Relaxed structures: WGe2

Biaxial strain was applied to WGe2 in the (001) plane. Positive strain is tensile. The atoms and the rest of the lattice relaxed, so that the only stress is the imposed one.

WGe2 (I4/mmm), relaxed in WC (Quantum ESPRESSO):
{"group": "I4/mmm", "cell": {"a": 3.311, "c": 8.209}, "sites": [["Ge", "4e", 0, 0, 0.3373], ["W", "2a", 0, 0, 0]]}

WGe2 (I4/mmm), relaxed in LAK (VASP):
{"group": "I4/mmm", "cell": {"a": 3.347, "c": 8.215}, "sites": [["Ge", "4e", 0, 0, 0.3378], ["W", "2a", 0, 0, 0]]}

WGe2 (I4/mmm), relaxed in MS0 (VASP):
{"group": "I4/mmm", "cell": {"a": 3.308, "c": 8.146}, "sites": [["Ge", "4e", 0, 0, 0.3377], ["W", "2a", 0, 0, 0]]}

WGe2 (I4/mmm), +1.2% biaxial strain in the (001) plane, relaxed in r2SCAN (our DFT code):
{"group": "I4/mmm", "cell": {"a": 3.363, "c": 8.139}, "sites": [["Ge", "4e", 0, 0, 0.3377], ["W", "2a", 0, 0, 0]]}

WGe2 (I4/mmm), +1.2% biaxial strain in the (001) plane, relaxed in PBEsol (our DFT code):
{"group": "I4/mmm", "cell": {"a": 3.345, "c": 8.144}, "sites": [["Ge", "4e", 0, 0, 0.3372], ["W", "2a", 0, 0, 0]]}

WGe2 (I4/mmm), +1.2% biaxial strain in the (001) plane, relaxed in LAK (VASP):
{"group": "I4/mmm", "cell": {"a": 3.387, "c": 8.175}, "sites": [["Ge", "4e", 0, 0, 0.3378], ["W", "2a", 0, 0, 0]]}

WGe2 (I4/mmm), +1.2% biaxial strain in the (001) plane, relaxed in MS0 (VASP):
{"group": "I4/mmm", "cell": {"a": 3.348, "c": 8.102}, "sites": [["Ge", "4e", 0, 0, 0.3376], ["W", "2a", 0, 0, 0]]}

WGe2 (I4/mmm), +1.2% biaxial strain in the (001) plane, relaxed in HSE06 (our DFT code):
{"group": "I4/mmm", "cell": {"a": 3.354, "c": 8.119}, "sites": [["Ge", "4e", 0, 0, 0.3378], ["W", "2a", 0, 0, 0]]}

WGe2 (I4/mmm), +1.2% biaxial strain in the (001) plane, relaxed in optB88-vdW (CP2K):
{"group": "I4/mmm", "cell": {"a": 3.413, "c": 8.337}, "sites": [["Ge", "4e", 0, 0, 0.3388], ["W", "2a", 0, 0, 0]]}

WGe2 (I4/mmm), +2.4% biaxial strain in the (001) plane, relaxed in r2SCAN (our DFT code):
{"group": "I4/mmm", "cell": {"a": 3.403, "c": 8.102}, "sites": [["Ge", "4e", 0, 0, 0.3377], ["W", "2a", 0, 0, 0]]}

WGe2 (I4/mmm), +2.4% biaxial strain in the (001) plane, relaxed in PBEsol (our DFT code):
{"group": "I4/mmm", "cell": {"a": 3.384, "c": 8.103}, "sites": [["Ge", "4e", 0, 0, 0.3372], ["W", "2a", 0, 0, 0]]}

WGe2 (I4/mmm), +2.4% biaxial strain in the (001) plane, relaxed in LAK (VASP):
{"group": "I4/mmm", "cell": {"a": 3.427, "c": 8.139}, "sites": [["Ge", "4e", 0, 0, 0.3378], ["W", "2a", 0, 0, 0]]}

WGe2 (I4/mmm), +2.4% biaxial strain in the (001) plane, relaxed in MS0 (VASP):
{"group": "I4/mmm", "cell": {"a": 3.387, "c": 8.059}, "sites": [["Ge", "4e", 0, 0, 0.3375], ["W", "2a", 0, 0, 0]]}

WGe2 (I4/mmm), +2.4% biaxial strain in the (001) plane, relaxed in HSE06 (our DFT code):
{"group": "I4/mmm", "cell": {"a": 3.394, "c": 8.082}, "sites": [["Ge", "4e", 0, 0, 0.3378], ["W", "2a", 0, 0, 0]]}

WGe2 (I4/mmm), +2.4% biaxial strain in the (001) plane, relaxed in optB88-vdW (CP2K):
{"group": "I4/mmm", "cell": {"a": 3.453, "c": 8.295}, "sites": [["Ge", "4e", 0, 0, 0.3386], ["W", "2a", 0, 0, 0]]}

WGe2 (I4/mmm), +3.6% biaxial strain in the (001) plane, relaxed in r2SCAN (our DFT code):
{"group": "I4/mmm", "cell": {"a": 3.443, "c": 8.068}, "sites": [["Ge", "4e", 0, 0, 0.3378], ["W", "2a", 0, 0, 0]]}

WGe2 (I4/mmm), +3.6% biaxial strain in the (001) plane, relaxed in PBEsol (our DFT code):
{"group": "I4/mmm", "cell": {"a": 3.424, "c": 8.067}, "sites": [["Ge", "4e", 0, 0, 0.3372], ["W", "2a", 0, 0, 0]]}

WGe2 (I4/mmm), +3.6% biaxial strain in the (001) plane, relaxed in WC (Quantum ESPRESSO):
{"group": "I4/mmm", "cell": {"a": 3.43, "c": 8.083}, "sites": [["Ge", "4e", 0, 0, 0.3373], ["W", "2a", 0, 0, 0]]}

WGe2 (I4/mmm), +3.6% biaxial strain in the (001) plane, relaxed in LAK (VASP):
{"group": "I4/mmm", "cell": {"a": 3.468, "c": 8.106}, "sites": [["Ge", "4e", 0, 0, 0.3378], ["W", "2a", 0, 0, 0]]}

WGe2 (I4/mmm), +3.6% biaxial strain in the (001) plane, relaxed in MS0 (VASP):
{"group": "I4/mmm", "cell": {"a": 3.427, "c": 8.026}, "sites": [["Ge", "4e", 0, 0, 0.3374], ["W", "2a", 0, 0, 0]]}

WGe2 (I4/mmm), +3.6% biaxial strain in the (001) plane, relaxed in HSE06 (our DFT code):
{"group": "I4/mmm", "cell": {"a": 3.434, "c": 8.051}, "sites": [["Ge", "4e", 0, 0, 0.3378], ["W", "2a", 0, 0, 0]]}

WGe2 (I4/mmm), +3.6% biaxial strain in the (001) plane, relaxed in optB88-vdW (CP2K):
{"group": "I4/mmm", "cell": {"a": 3.494, "c": 8.256}, "sites": [["Ge", "4e", 0, 0, 0.3384], ["W", "2a", 0, 0, 0]]}

WGe2 (I4/mmm), +3.6% biaxial strain in the (001) plane, other dimensions held, relaxed in r2SCAN (our DFT code):
{"group": "I4/mmm", "cell": {"a": 3.443, "c": 8.181}, "sites": [["Ge", "4e", 0, 0, 0.3383], ["W", "2a", 0, 0, 0]]}

WGe2 (I4/mmm), +3.6% biaxial strain in the (001) plane, other dimensions held, relaxed in PBEsol (our DFT code):
{"group": "I4/mmm", "cell": {"a": 3.424, "c": 8.19}, "sites": [["Ge", "4e", 0, 0, 0.3377], ["W", "2a", 0, 0, 0]]}

WGe2 (I4/mmm), +3.6% biaxial strain in the (001) plane, other dimensions held, relaxed in LAK (VASP):
{"group": "I4/mmm", "cell": {"a": 3.468, "c": 8.215}, "sites": [["Ge", "4e", 0, 0, 0.3384], ["W", "2a", 0, 0, 0]]}

WGe2 (I4/mmm), +3.6% biaxial strain in the (001) plane, other dimensions held, relaxed in MS0 (VASP):
{"group": "I4/mmm", "cell": {"a": 3.427, "c": 8.146}, "sites": [["Ge", "4e", 0, 0, 0.3382], ["W", "2a", 0, 0, 0]]}

WGe2 (I4/mmm), +3.6% biaxial strain in the (001) plane, other dimensions held, relaxed in HSE06 (our DFT code):
{"group": "I4/mmm", "cell": {"a": 3.434, "c": 8.16}, "sites": [["Ge", "4e", 0, 0, 0.3384], ["W", "2a", 0, 0, 0]]}

WGe2 (I4/mmm), +3.6% biaxial strain in the (001) plane, other dimensions held, relaxed in optB88-vdW (CP2K):
{"group": "I4/mmm", "cell": {"a": 3.494, "c": 8.385}, "sites": [["Ge", "4e", 0, 0, 0.3392], ["W", "2a", 0, 0, 0]]}
